Relaxed structures from a DFT study of Al on Zr's site in Pb2ZrTiO6 (R3m)

They can include metastable forms and reference structures, such as a clean host or a free molecule. Learned potentials proposed many of the starting structures, and made any amorphous part.

A periodic cell (1 Al, 36 O, 12 Pb, 6 Ti and 5 Zr atoms, net moment 1 μB), relaxed in DD-RSH-CAM:
60
Lattice="5.7339 -6.621 -4.7477 -2.867 8.2762 -4.7477 5.7339 6.621 4.7477" pbc="T T T"
O 4.22 2.359 -7.72
Ti 2.862 1.682 -6.229
O 4.302 0.847 -5.364
O 7.104 5.682 -5.41
O 5.774 -1.749 -5.256
O 2.851 3.313 -5.326
O 4.31 5.776 -5.34
O 1.467 5.866 -5.307
Pb 5.695 -6.503 -4.744
Pb 2.984 -1.605 -4.689
Pb 0.089 3.217 -4.672
Pb 5.698 3.35 -4.704
Zr 5.845 0.02 -3.886
Zr 8.66 5.001 -3.94
Zr 2.87 5.003 -3.841
O 1.28 9.12 -3.049
O 7.294 -0.964 -2.865
O 4.294 -0.794 -2.896
O 5.784 1.764 -2.89
O 1.365 4.043 -2.854
O 4.405 4.14 -2.889
O 7.114 4.112 -2.923
O 8.48 6.692 -2.888
O 2.822 6.767 -2.858
O 4.1 9.133 -2.866
O 7.217 9.079 -2.866
Pb 0.007 6.979 -2.482
Pb 2.142 11.138 -2.455
Pb 5.746 -3.266 -2.375
Pb 2.926 1.554 -2.362
Pb 8.744 1.924 -2.411
Pb 5.979 6.524 -2.414
Ti 2.813 -1.704 -1.464
Ti 5.792 3.302 -1.489
Ti 2.996 8.134 -1.483
Ti 8.537 -1.509 -1.449
Ti 0.083 3.326 -1.437
O 2.772 9.932 -0.676
O 4.411 2.507 -0.612
O 7.235 2.521 -0.584
O 10.086 2.454 -0.56
O 5.788 4.981 -0.59
O 1.444 7.47 -0.622
O 7.2 7.465 -0.56
O 8.617 -0.031 -0.498
O 2.898 0.081 -0.535
O 1.473 2.407 -0.513
O 4.304 7.462 -0.513
O 4.4 12.48 -0.448
Pb 5.488 0.096 -0.053
Pb 2.922 4.715 -0.003
Al 2.641 1.51 0.777
Zr 8.525 1.696 0.949
Zr 5.75 6.504 0.95
O 2.909 3.13 1.666
O 8.677 3.451 1.917
O 4.232 5.582 1.875
O 7.336 5.79 1.915
O 5.739 8.298 1.871
O 4.317 10.601 1.864

A periodic cell (1 Al, 36 O, 12 Pb, 6 Ti and 5 Zr atoms, charge -1), relaxed in DD-RSH-CAM:
60
Lattice="5.7339 -6.621 -4.7477 -2.867 8.2762 -4.7477 5.7339 6.621 4.7477" pbc="T T T"
O 4.214 2.384 -7.717
Ti 2.872 1.675 -6.228
O 4.296 0.848 -5.368
O 7.08 5.71 -5.357
O 2.849 3.311 -5.34
O 4.296 5.759 -5.348
O 1.438 5.872 -5.296
O 5.776 -1.762 -5.245
Pb 5.726 -6.518 -4.74
Pb 2.962 -1.605 -4.675
Pb 0.08 3.233 -4.672
Pb 5.759 3.382 -4.748
Zr 8.658 4.987 -3.958
Zr 5.83 0.028 -3.886
Zr 2.875 5.012 -3.843
O 1.262 9.101 -3.059
O 7.266 -0.96 -2.865
O 4.263 -0.784 -2.902
O 5.785 1.768 -2.899
O 1.363 4.039 -2.859
O 4.41 4.143 -2.906
O 7.115 4.115 -2.912
O 8.478 6.693 -2.899
O 2.799 6.763 -2.866
O 4.126 9.093 -2.855
O 7.207 9.061 -2.879
Pb 2.338 11.296 -2.577
Pb 0.069 6.999 -2.513
Pb 5.849 -3.284 -2.406
Pb 8.72 1.906 -2.415
Pb 5.98 6.547 -2.435
Pb 2.912 1.565 -2.346
Ti 2.827 -1.698 -1.462
Ti 5.769 3.306 -1.51
Ti 8.572 -1.532 -1.442
Ti 0.069 3.327 -1.44
Ti 2.993 8.204 -1.45
O 4.383 2.508 -0.637
O 7.208 2.517 -0.58
O 10.064 2.451 -0.566
O 5.772 4.976 -0.59
O 1.42 7.471 -0.624
O 7.194 7.457 -0.571
O 2.791 9.899 -0.608
O 8.607 -0.037 -0.501
O 2.862 0.075 -0.544
O 1.456 2.399 -0.524
O 4.3 7.477 -0.508
O 4.377 12.473 -0.471
Pb 5.482 0.088 -0.016
Pb 2.858 4.703 0.015
Al 2.66 1.549 0.824
Zr 8.538 1.686 0.941
Zr 5.727 6.522 0.928
O 2.848 3.16 1.67
O 8.649 3.447 1.907
O 4.208 5.621 1.892
O 7.302 5.781 1.893
O 5.731 8.305 1.86
O 4.324 10.603 1.87

A periodic cell (1 Al, 36 O, 12 Pb, 6 Ti and 5 Zr atoms, net moment 1 μB), relaxed in DD-RSH-CAM:
60
Lattice="5.7339 -6.621 -4.7477 -2.867 8.2762 -4.7477 5.7339 6.621 4.7477" pbc="T T T"
O 4.076 2.414 -7.695
Ti 2.922 1.694 -6.242
O 4.295 0.83 -5.357
O 7.099 5.733 -5.363
O 5.751 -1.699 -5.34
O 2.821 3.314 -5.325
O 4.293 5.779 -5.346
O 1.437 5.858 -5.318
Pb 5.794 3.344 -4.795
Pb 2.953 -1.556 -4.68
Pb 0.159 3.246 -4.702
Zr 8.659 4.959 -3.951
Zr 5.86 0.011 -3.867
Zr 2.917 5.027 -3.843
O 1.152 9.085 -3.039
O 7.288 -1.018 -2.873
O 4.275 -0.778 -2.872
O 5.82 1.747 -2.918
O 1.367 4.094 -2.865
O 4.423 4.146 -2.903
O 7.129 4.074 -2.927
O 8.453 6.676 -2.892
O 2.741 6.807 -2.889
O 7.121 9.023 -2.863
O 4.059 9.119 -2.896
Pb 5.711 -3.26 -2.375
Pb 3.002 1.588 -2.352
Pb 8.7 1.908 -2.419
Pb 0.076 6.592 -2.375
Pb 6.012 6.625 -2.427
Ti 0.055 3.265 -1.454
Ti 5.809 3.356 -1.536
Ti 2.817 -1.654 -1.437
Ti 8.554 -1.53 -1.44
Ti 2.985 8.199 -1.446
O 4.449 2.496 -0.688
O 7.24 2.518 -0.608
O 10.088 2.454 -0.551
O 5.802 4.979 -0.571
O 1.43 7.441 -0.62
O 7.183 7.466 -0.553
O 2.741 9.906 -0.635
O 8.577 -0.025 -0.517
O 2.845 0.087 -0.499
O 1.457 2.432 -0.504
O 4.304 7.496 -0.509
O 4.357 12.477 -0.487
Pb 5.576 0.143 -0.064
Pb 11.351 0.033 0.023
Pb 2.935 4.6 0.013
Al 2.513 1.486 0.806
Zr 8.506 1.724 0.944
Zr 5.751 6.566 0.919
O 2.99 3.024 1.677
O 8.658 3.458 1.914
O 4.247 5.585 1.885
O 7.303 5.787 1.909
O 5.745 8.343 1.893
O 4.331 10.62 1.872
Pb 5.341 3.236 2.222

A periodic cell (36 O, 12 Pb, 6 Ti and 6 Zr atoms), relaxed in DD-RSH-CAM:
60
Lattice="5.7339 -6.621 -4.7477 -2.867 8.2762 -4.7477 5.7339 6.621 4.7477" pbc="T T T"
O 4.192 2.464 -7.638
Ti 2.942 1.657 -6.244
O 4.318 5.784 -5.353
O 5.808 -1.652 -5.345
O 4.303 0.845 -5.319
O 2.851 3.306 -5.347
O 1.417 5.802 -5.324
O 7.159 5.815 -5.318
Pb 0.153 3.33 -4.749
Pb 5.86 3.303 -4.731
Pb -2.83 8.242 -4.743
Zr 5.698 -0.015 -3.89
Zr 8.697 4.937 -3.863
Zr 2.971 4.979 -3.875
O 4.216 -0.904 -2.878
O 7.262 -0.827 -2.913
O 5.845 1.744 -2.904
O 1.42 4.114 -2.922
O 4.431 4.054 -2.89
O 7.128 4.116 -2.908
O 2.841 6.72 -2.884
O 8.576 6.715 -2.898
O 1.507 9.047 -2.907
O 7.225 9.014 -2.888
O 4.203 9.078 -2.903
Pb 5.841 -3.317 -2.409
Pb 8.424 1.553 -2.44
Pb 2.78 1.706 -2.396
Pb 0.21 6.571 -2.425
Pb 5.949 6.641 -2.431
Ti 8.672 -1.671 -1.496
Ti 2.928 -1.638 -1.493
Ti -0.036 3.289 -1.491
Ti 5.719 3.323 -1.484
Ti 2.938 8.277 -1.487
O 2.849 -0.006 -0.588
O 8.6 -0.001 -0.604
O 1.459 2.498 -0.602
O 4.333 2.487 -0.58
O 7.165 2.477 -0.603
O 5.793 4.952 -0.586
O 7.204 7.445 -0.594
O 1.477 7.454 -0.593
O 4.311 7.471 -0.574
O 2.869 9.938 -0.593
O 4.305 12.431 -0.593
O 10.086 2.507 -0.544
Pb 5.742 0.036 0.023
Pb 2.817 4.973 0.005
Pb 8.544 4.957 0.017
Zr 8.636 1.646 0.864
Zr 2.881 1.661 0.881
Zr 5.717 6.63 0.878
O 7.24 5.745 1.84
O 2.811 3.423 1.857
O 8.532 3.396 1.859
O 4.219 5.737 1.864
O 5.829 8.382 1.865
O 4.457 10.717 1.881
Pb 5.885 3.311 2.335

A periodic cell (1 Al, 36 O, 12 Pb, 6 Ti and 5 Zr atoms, charge +2, net moment 1 μB), relaxed in HSE06:
60
Lattice="5.7339 -6.621 -4.7477 -2.867 8.2762 -4.7477 5.7339 6.621 4.7477" pbc="T T T"
O 4.223 2.452 -7.581
Pb 2.74 5.03 -7.068
Ti 2.929 1.671 -6.193
O 5.831 -1.641 -5.309
O 4.268 0.866 -5.253
O 4.171 5.897 -5.283
O 2.817 3.315 -5.242
O 1.354 5.743 -5.245
O 7.045 5.769 -5.192
Pb 5.907 3.125 -4.906
Pb 0.269 3.292 -4.763
Pb -2.717 8.166 -4.761
Zr 5.642 -0.005 -3.885
Zr 8.718 4.89 -3.916
Zr 3.007 4.93 -3.767
O 7.271 -0.75 -2.931
O 5.874 1.768 -2.901
O 8.548 6.664 -2.865
O 2.729 6.805 -2.861
O 4.069 9.104 -2.863
O 4.263 -0.93 -2.768
O 0.175 1.715 -2.781
O 1.398 4.14 -2.833
O 7.145 4.133 -2.832
O 7.168 8.992 -2.801
O 4.411 4.076 -2.701
Pb 8.447 1.386 -2.483
Pb 0.18 6.472 -2.497
Pb 6.128 6.679 -2.53
Pb 2.603 1.537 -2.366
Ti 5.955 3.428 -1.632
Ti 8.676 -1.78 -1.496
Ti -0.109 3.272 -1.478
Ti 2.883 -1.623 -1.431
Ti 3.054 8.181 -1.434
O 1.377 7.589 -0.686
O 7.168 2.463 -0.571
O 2.727 9.915 -0.622
O 4.231 12.395 -0.574
O 2.671 -0.075 -0.541
O 8.468 -0.04 -0.533
O 1.447 2.518 -0.455
O 4.25 2.537 -0.506
O 10.075 2.493 -0.477
O 5.885 4.919 -0.49
O 7.2 7.456 -0.534
O 4.284 7.437 -0.436
Pb 5.979 -0.203 -0.18
Pb 2.664 4.886 -0.023
Pb 8.524 4.917 -0.004
O 4.139 1.781 0.556
Zr 8.622 1.607 0.858
Zr 5.705 6.544 0.909
Al 2.284 1.941 0.997
O 2.64 3.392 1.947
O 8.477 3.359 1.882
O 7.289 5.77 1.875
O 4.43 10.677 1.93
O 4.231 5.7 1.984
Pb 6.005 3.237 2.239

A periodic cell (1 Al, 36 O, 12 Pb, 6 Ti and 5 Zr atoms, net moment 1 μB), relaxed in HSE06:
60
Lattice="5.7339 -6.621 -4.7477 -2.867 8.2762 -4.7477 5.7339 6.621 4.7477" pbc="T T T"
O 4.1 2.409 -7.696
Ti 2.931 1.689 -6.246
O 5.748 -1.691 -5.329
O 4.291 0.831 -5.335
O 2.811 3.316 -5.315
O 7.115 5.741 -5.343
O 4.307 5.755 -5.343
O 1.442 5.859 -5.316
Pb 5.809 3.345 -4.826
Pb 2.94 -1.564 -4.714
Pb 0.154 3.254 -4.724
Zr 5.845 -0.002 -3.876
Zr 2.919 5.024 -3.853
Zr 8.656 4.959 -3.939
O 1.186 9.165 -3.003
O 7.288 -1.056 -2.897
O 4.266 -0.788 -2.864
O 5.809 1.734 -2.902
O 1.359 4.12 -2.866
O 4.405 4.137 -2.876
O 7.122 4.074 -2.919
O 8.464 6.677 -2.871
O 2.717 6.816 -2.897
O 7.126 9.013 -2.859
O 4.071 9.123 -2.885
Pb 5.702 -3.274 -2.41
Pb 2.984 1.585 -2.388
Pb 8.671 1.901 -2.447
Pb 0.101 6.612 -2.413
Pb 6 6.647 -2.449
Ti 5.778 3.349 -1.53
Ti 2.824 -1.657 -1.45
Ti 8.561 -1.549 -1.44
Ti 0.052 3.265 -1.448
Ti 2.974 8.221 -1.445
O 4.416 2.483 -0.655
O 7.234 2.522 -0.602
O 5.784 4.974 -0.565
O 1.423 7.451 -0.613
O 2.757 9.913 -0.605
O 8.579 -0.031 -0.523
O 2.847 0.083 -0.505
O 10.088 2.447 -0.535
O 1.472 2.451 -0.487
O 4.293 7.492 -0.507
O 7.177 7.458 -0.546
O 4.361 12.469 -0.484
Pb 5.535 0.155 -0.064
Pb 11.372 0.032 0.002
Pb 2.932 4.633 -0.016
Al 2.557 1.481 0.792
Zr 8.515 1.709 0.929
Zr 5.746 6.572 0.912
O 3.001 3.012 1.724
O 8.662 3.444 1.915
O 4.246 5.588 1.878
O 7.294 5.779 1.905
O 5.765 8.346 1.903
O 4.321 10.615 1.897
Pb 5.403 3.237 2.216

A periodic cell (1 Al, 36 O, 12 Pb, 6 Ti and 5 Zr atoms, charge +3), relaxed in DD-RSH-CAM:
60
Lattice="5.7339 -6.621 -4.7477 -2.867 8.2762 -4.7477 5.7339 6.621 4.7477" pbc="T T T"
O 4.098 2.721 -7.664
Ti 2.871 1.715 -6.213
O 4.355 0.996 -5.422
O 2.592 3.316 -5.313
O 7.141 5.774 -5.326
O 1.356 5.975 -5.32
O 4.348 5.711 -5.16
O 5.629 -1.822 -5.066
Pb 5.85 3.334 -4.836
Pb 0.222 3.143 -4.746
Pb 5.882 -6.338 -4.589
Zr 5.718 0.135 -3.895
Zr 8.698 4.861 -3.924
Zr 2.835 5.026 -3.823
O 8.701 6.858 -3.251
O 1.089 9.116 -3.183
O 3.202 -3.223 -2.984
O 0.888 1.59 -2.971
O 6.095 1.881 -2.955
O 7.203 -0.777 -2.858
O 3.983 3.641 -2.862
O 7.002 4.353 -2.903
O 7.232 8.999 -2.917
O 1.238 4.223 -2.77
O 2.836 6.748 -2.773
O 4.102 9.159 -2.768
O 3.993 -0.006 -2.706
Pb 5.991 6.503 -2.556
Pb 0.125 7.053 -2.593
Pb 8.63 1.304 -2.477
Pb 5.548 -3.304 -2.42
Pb 2.921 1.75 -2.136
Ti 2.615 -1.833 -1.534
Ti 5.87 3.242 -1.528
Ti 0.03 3.499 -1.522
Ti 8.565 -1.737 -1.38
Ti 3.016 8.18 -1.38
O 2.042 -0.199 -0.7
O 4.568 2.266 -0.711
O 7.277 7.296 -0.744
O 4.334 12.035 -0.671
O 10.583 1.949 -0.631
O 5.699 4.937 -0.65
O 1.414 7.443 -0.61
O 8.529 -0.038 -0.508
O 1.865 2.542 -0.462
O 7.357 2.643 -0.542
O 2.644 9.874 -0.53
O 4.333 7.558 -0.382
Pb 8.518 4.805 -0.145
Pb 5.464 0.083 -0.046
Pb 2.81 4.94 0.059
Zr 8.493 1.524 0.914
Zr 5.843 6.464 0.851
Al 2.625 1.927 1.11
O 7.207 5.298 1.697
O 2.904 3.478 1.908
O 4.294 5.88 1.939
O 4.326 10.516 2.064
Pb 5.444 3.144 2.252

A periodic cell (1 Al, 36 O, 12 Pb, 6 Ti and 5 Zr atoms, charge +2, net moment 1 μB), relaxed in DD-RSH-CAM:
60
Lattice="5.7339 -6.621 -4.7477 -2.867 8.2762 -4.7477 5.7339 6.621 4.7477" pbc="T T T"
O 4.198 2.482 -7.597
Pb 2.719 5.038 -7.038
Ti 2.938 1.682 -6.196
O 5.831 -1.637 -5.313
O 4.298 0.893 -5.275
O 2.823 3.321 -5.251
O 1.35 5.748 -5.267
O 4.175 5.905 -5.281
O 7.047 5.76 -5.201
Pb 5.946 3.102 -4.894
Pb 3.114 8.053 -4.903
Pb 0.282 3.281 -4.728
Pb -2.698 8.159 -4.749
Zr 5.61 -0.012 -3.878
Zr 8.736 4.887 -3.904
Zr 3.037 4.91 -3.756
O 7.248 -0.732 -2.938
O 5.885 1.768 -2.919
O 8.565 6.672 -2.875
O 2.764 6.79 -2.863
O 4.074 9.103 -2.866
O 4.238 -0.935 -2.788
O 0.176 1.718 -2.779
O 1.413 4.144 -2.836
O 7.155 4.128 -2.837
O 7.163 8.987 -2.813
O 4.43 4.063 -2.701
Pb 8.403 1.372 -2.484
Pb 0.219 6.45 -2.484
Pb 6.143 6.699 -2.507
Pb 2.588 1.503 -2.341
Ti 5.962 3.437 -1.637
Ti 8.681 -1.779 -1.486
Ti 2.869 -1.639 -1.451
Ti -0.115 3.27 -1.467
Ti 3.073 8.173 -1.438
O 1.405 7.592 -0.705
O 2.642 -0.098 -0.579
O 7.174 2.463 -0.588
O 2.763 9.9 -0.613
O 4.232 12.38 -0.578
O 8.453 -0.044 -0.536
O 4.226 2.542 -0.506
O 10.08 2.504 -0.465
O 5.901 4.914 -0.494
O 7.224 7.463 -0.547
O 1.441 2.533 -0.449
O 4.307 7.434 -0.446
Pb 2.632 4.913 0
Pb 8.496 4.91 -0.003
O 4.085 1.804 0.551
Zr 8.628 1.607 0.849
Zr 5.687 6.535 0.918
Al 2.244 1.993 1.013
O 2.617 3.43 1.947
O 8.451 3.36 1.868
O 7.273 5.758 1.861
O 4.446 10.687 1.941
O 4.22 5.708 1.989
Pb 6.002 3.207 2.264
